IrCo2Si6 (Immm)

IrCo2Si6 was built from RuCo2Si6 (Immm; itself made from CoSi2 by substitution) by replacing Ru by Ir.

We optimised the atoms and lattice with plane-wave PBEsol in VASP, keeping the symmetry. For comparison we relaxed it with the machine-learned potential PET-OMat-S.

Computing times, on virtual CPUs of a shared server
Method | k-points | One run
PBEsol (VASP) | 9×9×9 | 2.2 min on 2 CPUs
PET-OMat-S | n/a | under 1 s on 1 CPU
One run is the wall time to compute the 9-atom cell from scratch, at fixed geometry with those k-points, plus any analysis of its bands, orbitals and charges, which differs between methods.

The density of states is a broadened average over interpolated bands, and can be 20% or more from the value at the Fermi level itself. The properties listed below are for a state with no moment on Co.

data_IrCo2Si6
_symmetry_space_group_name_H-M 'Immm'
_symmetry_Int_Tables_number 71
_cell_length_a 3.796
_cell_length_b 5.56
_cell_length_c 11.392
_cell_angle_alpha 90
_cell_angle_beta 90
_cell_angle_gamma 90
loop_
_atom_site_label
_atom_site_fract_x
_atom_site_fract_y
_atom_site_fract_z
Si1 0 0.263 0.3266
Si2 0 0.2249 0
Co1 0 0 0.1694
Ir1 0 0 0.5

At 0 K, PET-OMat-S finds no imaginary vibration in a supercell of 72 atoms.

Method | Formation energy (eV/atom) | Volume per atom (Å³) | Bulk modulus (GPa) | Density of states at E_F (states/eV per atom)
PBEsol | −0.568 | 13.36 | n/a | 0.33
PET-OMat-S | −0.446 | 13.82 | 179 | n/a

It has no band gap in PBEsol.